Relaxed structures: Ti4Co3

One point defect at a time was put into Ti4Co3: Ti vacancy (next to 8 Ti); Ti vacancy (next to 6 Co and 2 Ti); Ti vacancy (next to 7 Co and 7 Ti). The perfect cell has 28 atoms. Its lattice was held, and the atoms relaxed.

A neutral Ti vacancy (next to 8 Ti) in Ti4Co3 (R-3), 28-atom cell, spin-polarized, relaxed in PBEsol:
{"group": "R-3", "cell": {"a": 11.129, "c": 10.2}, "sites": [["Co", "18f", 0.043, 0.8009, 0.1692], ["Co", "18f", 0.0497, 0.8092, 0.6686], ["Ti", "3b", 0, 0, 0.5], ["Ti", "6c", 0, 0, 0.2402], ["Ti", "18f", 0.0467, 0.8142, 0.9187], ["Ti", "18f", 0.0486, 0.8064, 0.4157]]}

A neutral Ti vacancy (next to 8 Ti) in Ti4Co3 (R-3), 28-atom cell, spin-polarized, relaxed in r2SCAN (doubtful):
{"group": "R-3", "cell": {"a": 11.305, "c": 10.468}, "sites": [["Co", "18f", 0.0449, 0.8039, 0.1683], ["Co", "18f", 0.0493, 0.8113, 0.6663], ["Ti", "3b", 0, 0, 0.5], ["Ti", "6c", 0, 0, 0.2386], ["Ti", "18f", 0.048, 0.8148, 0.919], ["Ti", "18f", 0.048, 0.8044, 0.4153]]}

A neutral Ti vacancy (next to 6 Co and 2 Ti) in Ti4Co3 (R-3), 28-atom cell, spin-polarized, relaxed in PBEsol:
{"group": "R-3", "cell": {"a": 11.129, "c": 10.2}, "sites": [["Co", "18f", 0.0126, 0.797, 0.9294], ["Co", "18f", 0.0579, 0.8154, 0.4238], ["Ti", "3b", 0, 0, 0.5], ["Ti", "6c", 0, 0, 0.1299], ["Ti", "18f", 0.0358, 0.7789, 0.1689], ["Ti", "18f", 0.0497, 0.8273, 0.6772]]}

A neutral Ti vacancy (next to 6 Co and 2 Ti) in Ti4Co3 (R-3), 28-atom cell, spin-polarized, relaxed in r2SCAN (doubtful):
{"group": "R-3", "cell": {"a": 11.305, "c": 10.468}, "sites": [["Co", "18f", 0.0443, 0.8055, 0.9212], ["Co", "18f", 0.0495, 0.8119, 0.4164], ["Ti", "3b", 0, 0, 0.5], ["Ti", "6c", 0, 0, 0.1442], ["Ti", "18f", 0.0461, 0.8199, 0.6752], ["Ti", "18f", 0.0491, 0.7949, 0.1647]]}

A neutral Ti vacancy (next to 7 Co and 7 Ti) in Ti4Co3 (R-3), 28-atom cell, spin-polarized, relaxed in PBEsol:
{"group": "R-3", "cell": {"a": 11.129, "c": 10.2}, "sites": [["Co", "18f", 0.043, 0.8009, 0.6692], ["Co", "18f", 0.0497, 0.8092, 0.1686], ["Ti", "3a", 0, 0, 0], ["Ti", "6c", 0, 0, 0.2598], ["Ti", "18f", 0.0467, 0.8142, 0.4187], ["Ti", "18f", 0.0486, 0.8064, 0.9157]]}

A neutral Ti vacancy (next to 7 Co and 7 Ti) in Ti4Co3 (R-3), 28-atom cell, spin-polarized, relaxed in r2SCAN (doubtful):
{"group": "R-3", "cell": {"a": 11.305, "c": 10.468}, "sites": [["Co", "18f", 0.0449, 0.8039, 0.6683], ["Co", "18f", 0.0493, 0.8113, 0.1663], ["Ti", "3a", 0, 0, 0], ["Ti", "6c", 0, 0, 0.2614], ["Ti", "18f", 0.048, 0.8148, 0.419], ["Ti", "18f", 0.048, 0.8044, 0.9153]]}
